Relaxed structures: ScBa2NbO6

In ScBa2NbO6, every Sc atom was replaced by Y or Bi. Each began in the structure of ScBa2NbO6, and the atoms and the lattice relaxed within its symmetry.

YBa2NbO6 (P4/mmm), held on the lattice of ScBa2NbO6, relaxed in PBEsol (VASP):
{"group": "P4/mmm", "cell": {"a": 4.099, "c": 8.273}, "sites": [["Ba", "2g", 0, 0, 0.2366], ["Nb", "1d", 0.5, 0.5, 0.5], ["O", "2e", 0, 0.5, 0.5], ["O", "2f", 0, 0.5, 0], ["O", "2h", 0.5, 0.5, 0.2704], ["Y", "1c", 0.5, 0.5, 0]]}
